Computed properties of Fe4IrIn5 (P4/mmm)

Fe4IrIn5 was built from Fe4IrAl5 (P4/mmm) by replacing Al by In.

Method
PBEsol: plane-wave DFT (VASP), gave the structure
SevenNet-l3i5: machine-learned potential, relaxed for itself
r2SCAN: meta-GGA DFT (GPAW), at the PBEsol geometry

Computing times, on virtual CPUs of a shared AMD EPYC server
Method | k-points | One run
PBEsol (VASP) | 11×11×2 | not given
r2SCAN (GPAW) | 11×11×2 | 18 min on 8 CPUs
SevenNet-l3i5 | n/a | under 1 s on 1 CPU
PBEsol+DMFT (w2dynamics) | 12×12×2 | not given
One run is the wall time to compute the 10-atom cell from scratch, at fixed geometry with those k-points, plus any analysis of its bands, orbitals and charges, which differs between methods. DMFT's k-points and times are for primitive cells, which can have fewer atoms, and one run covers its bands and all the iterations of its loop.

A machine-learned potential finds that this structure, once disturbed, distorts and gains at least 48 meV per atom. The density of states is a broadened average over interpolated bands, and can be 20% or more from the value at the Fermi level itself. The spins were started parallel, and another order may lie lower. A review of the runs doubts the density of states from PBEsol (VASP), as the average over energy may be far from the value at the Fermi level itself, and can even change the other way.

Properties
Formation energy (eV/atom): PBEsol gives 0.224, SevenNet-l3i5 gives 0.253
Spin moment per atom (μB): PBEsol gives 0.79, r2SCAN gives 0.93
Volume per atom (Å³): PBEsol gives 15.63, SevenNet-l3i5 gives 16.24
Bulk modulus (GPa): SevenNet-l3i5 gives 131
Density of states at E_F (states/eV per atom): PBEsol gives 1.08, r2SCAN gives 0.78

It has no band gap in PBEsol, and the states at the Fermi level are mainly Fe d. Dynamical mean-field theory (PBEsol+DMFT in w2dynamics; U = 6.6 eV and J = 0.82 eV on Fe d) describes the paramagnet at 600 K. Such results depend on U and J. The paramagnet is a metal whose quasiparticles are damped, so its mass enhancement is rough. It has a mass enhancement of 3.3 and unscreened d moments of up to 1.6 μB.

Stability
At 0 K, SevenNet-l3i5 finds no imaginary vibration in a supercell of 40 atoms. In PBEsol it is unstable against its elements.

Structure
The crystal is tetragonal (P4/mmm). Its primitive cell in extended XYZ format, in Å:
10
Lattice="-3.1027 0 0 0 -3.1027 0 0 0 16.2312" pbc="T T T"
In -1.551 -1.551 8.116
In -1.551 -1.551 1.719
In -1.551 -1.551 14.512
In -1.551 -1.551 4.938
In -1.551 -1.551 11.293
Fe 0 0 3.363
Fe 0 0 12.868
Fe 0 0 6.514
Fe 0 0 9.717
Ir 0 0 0